Relaxed structures: In3Ga2Al2As7

In In3Ga2Al2As7, one Al atom in 4 was replaced by Si, Zn or Hg. All runs used one cell of 28 atoms, in which the atoms and the lattice relaxed.

Si substituting for Al in In3Ga2Al2As7 (I-4m2), 1 in 4, relaxed in r2SCAN:
28
Lattice="-4.1601 4.1393 0 -4.1602 -4.1394 0 2.0801 2.0697 20.467" pbc="T T T"
In -6.24 0 1.58
In -2.08 0 1.578
As -2.082 -2.069 3.186
As -2.078 2.069 3.186
Ga -4.16 -2.07 4.547
Ga -4.16 2.07 4.544
As -4.163 0.001 5.94
As -4.158 4.138 5.94
Al -6.24 0 7.301
Al -2.08 0 7.29
As -2.081 -2.061 8.661
As -2.079 2.061 8.661
In -4.16 2.07 10.251
In 0 2.07 10.252
As -4.19 0 11.885
As -4.13 4.139 11.885
Al -2.08 0 13.172
Si -2.08 4.139 13.175
As -6.241 2.034 14.513
As -2.08 2.105 14.513
Ga -4.16 2.07 15.904
Ga 0 2.07 15.904
As -4.136 0 17.253
As -0.024 0 17.253
In -2.08 4.139 18.838
In -2.08 0 18.888
As -2.08 2.083 20.454
As -2.08 6.196 20.454

Si substituting for Al in In3Ga2Al2As7 (I-4m2), 1 in 4, relaxed in PBEsol:
28
Lattice="-4.148 4.1339 0 -4.1484 -4.1343 0 2.0742 2.0672 20.4126" pbc="T T T"
In -6.222 0 1.576
In -2.074 0 1.573
As -2.076 -2.066 3.173
As -2.072 2.066 3.173
Ga -4.148 -2.067 4.532
Ga -4.148 2.067 4.528
As -4.152 0.001 5.918
As -4.144 4.133 5.918
Al -6.222 0 7.283
Al -2.074 0 7.268
As -2.075 -2.057 8.639
As -2.073 2.057 8.639
In -4.148 2.067 10.222
In 0 2.067 10.224
As -4.183 0 11.847
As -4.113 4.133 11.847
Al -2.074 0 13.14
Si -2.074 4.134 13.142
As -6.223 2.029 14.476
As -2.073 2.105 14.476
Ga -4.148 2.067 15.867
Ga 0 2.067 15.868
As -4.122 -0.001 17.213
As -0.026 0 17.213
In -2.074 0 18.845
In -2.074 4.134 18.79
As -2.075 2.082 20.399
As -2.073 6.186 20.399

Si substituting for Al in In3Ga2Al2As7 (I-4m2), 1 in 4, relaxed in HSE06:
28
Lattice="-4.1672 4.1417 0 -4.1672 -4.1417 0 2.0836 2.0709 20.4745" pbc="T T T"
In -6.251 0 1.576
In -2.084 0 1.575
As -2.085 -2.071 3.18
As -2.082 2.071 3.18
Ga -4.167 -2.071 4.547
Ga -4.167 2.071 4.544
As -4.169 0.001 5.944
As -4.165 4.141 5.944
Al -6.251 0 7.307
Al -2.084 0 7.298
As -2.084 -2.063 8.671
As -2.083 2.063 8.671
In -4.167 2.071 10.257
In 0 2.071 10.258
As -4.195 0.001 11.886
As -4.139 4.141 11.886
Al -2.084 0 13.17
Si -2.084 4.142 13.17
As -6.251 2.033 14.516
As -2.083 2.109 14.516
Ga -4.167 2.071 15.909
Ga 0 2.071 15.91
As -4.144 0 17.267
As -0.023 0 17.267
In -2.084 4.142 18.85
In -2.084 0 18.895
As -2.084 2.083 20.462
As -2.084 6.201 20.462

Zn substituting for Al in In3Ga2Al2As7 (I-4m2), 1 in 4, relaxed in r2SCAN:
28
Lattice="-4.1366 4.1228 0 -4.1363 -4.1226 0 2.0682 2.0613 20.5886" pbc="T T T"
In -6.205 0 1.59
In -2.068 0 1.592
As -6.204 2.061 3.202
As -2.069 2.062 3.202
Ga -4.136 -2.061 4.573
Ga -4.136 2.061 4.575
As -4.134 0 5.96
As -0.002 0 5.96
Al -6.205 0 7.335
Al -2.068 0 7.344
As -6.205 2.056 8.695
As -2.068 2.067 8.695
In -4.136 2.061 10.321
In 0 2.061 10.321
As -4.145 0 11.937
As -4.128 4.123 11.937
Al -2.068 0 13.249
Zn -2.068 4.123 13.266
As -6.205 2.058 14.629
As -2.068 2.065 14.629
Ga -4.136 2.061 15.98
Ga 0 2.061 15.98
As -4.144 0 17.373
As -4.128 4.123 17.373
In -2.068 0 18.965
In -2.068 4.123 18.983
As -2.069 -2.056 20.582
As -2.068 2.056 20.582

Zn substituting for Al in In3Ga2Al2As7 (I-4m2), 1 in 4, relaxed in PBEsol:
28
Lattice="-4.1283 4.1129 0 -4.128 -4.1125 0 2.064 2.0563 20.5176" pbc="T T T"
In -6.192 0 1.58
In -2.064 0 1.583
As -6.191 2.056 3.187
As -2.065 2.057 3.187
Ga -4.128 -2.056 4.554
Ga -4.128 2.057 4.556
As -4.126 0 5.937
As -0.002 0 5.937
Al -6.192 0 7.312
Al -2.064 0 7.322
As -6.192 2.052 8.675
As -2.064 2.061 8.675
In -4.128 2.057 10.29
In 0 2.056 10.29
As -4.147 0 11.902
As -4.11 4.113 11.902
Al -2.064 0 13.203
Zn -2.064 4.113 13.223
As -6.192 2.045 14.574
As -2.064 2.068 14.574
Ga -4.128 2.057 15.924
Ga 0 2.056 15.924
As -4.136 0 17.313
As -4.121 4.113 17.313
In -2.064 0 18.898
In -2.064 4.113 18.915
As -2.065 -2.051 20.509
As -2.064 2.051 20.509

Zn substituting for Al in In3Ga2Al2As7 (I-4m2), 1 in 4, relaxed in HSE06:
28
Lattice="-4.1413 4.1298 0 -4.141 -4.1296 0 2.0705 2.0648 20.6197" pbc="T T T"
In -6.212 0 1.593
In -2.071 0 1.595
As -6.211 2.064 3.198
As -2.072 2.066 3.198
Ga -4.141 -2.065 4.576
Ga -4.141 2.065 4.578
As -4.139 0 5.966
As -0.003 0 5.966
Al -6.212 0 7.342
Al -2.071 0 7.353
As -6.212 2.059 8.706
As -2.071 2.071 8.706
In -4.141 2.065 10.328
In 0 2.065 10.327
As -4.142 0 11.943
As 0.001 0 11.943
Al -2.071 0 13.266
Zn -2.071 4.13 13.281
As -2.071 -2.06 14.656
As -2.071 2.06 14.656
Ga -4.141 2.065 16.015
Ga 0 2.065 16.015
As -4.151 0 17.412
As -4.131 4.13 17.412
In -2.071 0 19.004
In -2.071 4.13 19.026
As -2.071 -2.059 20.616
As -2.07 2.059 20.616

Hg substituting for Al in In3Ga2Al2As7 (I-4m2), 1 in 4, relaxed in r2SCAN:
28
Lattice="-4.1401 4.1461 0 -4.1404 -4.1464 0 2.0702 2.0732 20.7881" pbc="T T T"
As -4.142 -4.127 0.031
As -4.139 -0.02 0.031
In -6.21 0 1.624
In -2.07 0 1.629
As -6.207 2.07 3.228
As -2.073 2.076 3.228
Ga -4.14 -2.073 4.595
Ga -4.14 2.073 4.6
As -4.133 -0.001 5.977
As -0.007 0.001 5.977
Al -6.21 0 7.339
Al -2.07 0 7.371
As -6.21 2.055 8.702
As -2.07 2.091 8.702
In -4.14 -2.073 10.335
In -4.14 2.073 10.335
As -4.042 0 11.919
As -0.098 0 11.919
Al -2.07 0 13.389
Hg -2.07 4.146 13.402
As -2.07 -1.981 14.879
As -2.07 1.981 14.879
Ga -4.14 2.073 16.236
Ga 0 2.073 16.236
As -4.172 0 17.62
As -4.108 4.146 17.62
In -2.07 0 19.187
In -2.07 4.146 19.258

Hg substituting for Al in In3Ga2Al2As7 (I-4m2), 1 in 4, relaxed in PBEsol:
28
Lattice="-4.1297 4.1356 0 -4.13 -4.1358 0 2.065 2.0679 20.725" pbc="T T T"
As -4.132 -4.114 0.029
As -4.128 -0.022 0.029
In -6.195 0 1.615
In -2.065 0 1.622
As -6.191 2.064 3.213
As -2.069 2.071 3.213
Ga -4.13 -2.068 4.577
Ga -4.13 2.068 4.584
As -4.122 -0.002 5.956
As -0.008 0.002 5.956
Al -6.195 0 7.317
Al -2.065 0 7.352
As -6.194 2.049 8.684
As -2.066 2.086 8.684
In -4.13 -2.068 10.307
In -4.13 2.068 10.308
As -4.047 0 11.89
As -0.083 0 11.89
Al -2.065 0 13.347
Hg -2.065 4.136 13.363
As -2.065 -1.986 14.829
As -2.065 1.986 14.829
Ga -4.13 2.068 16.186
Ga 0 2.068 16.187
As -4.163 0 17.566
As -4.096 4.135 17.566
In -2.065 0 19.125
In -2.065 4.136 19.202

Hg substituting for Al in In3Ga2Al2As7 (I-4m2), 1 in 4, relaxed in HSE06:
28
Lattice="-4.1456 4.1503 0 -4.1458 -4.1505 0 2.0729 2.0753 20.7982" pbc="T T T"
As -4.147 -4.133 0.032
As -4.144 -0.018 0.032
In -6.219 0 1.62
In -2.073 0 1.626
As -6.216 2.072 3.221
As -2.076 2.078 3.221
Ga -4.146 -2.075 4.593
Ga -4.146 2.075 4.598
As -4.139 -0.001 5.98
As -0.007 0.001 5.98
Al -6.219 0 7.343
Al -2.073 0 7.375
As -6.218 2.057 8.71
As -2.073 2.093 8.71
In -4.146 -2.075 10.339
In -4.146 2.075 10.339
As -4.051 0 11.921
As -0.095 0 11.921
Al -2.073 0 13.393
Hg -2.073 4.15 13.405
As -2.073 -1.985 14.884
As -2.073 1.985 14.884
Ga -4.146 2.075 16.248
Ga 0 2.075 16.248
As -4.176 0 17.638
As -4.116 4.15 17.638
In -2.073 0 19.205
In -2.073 4.15 19.271
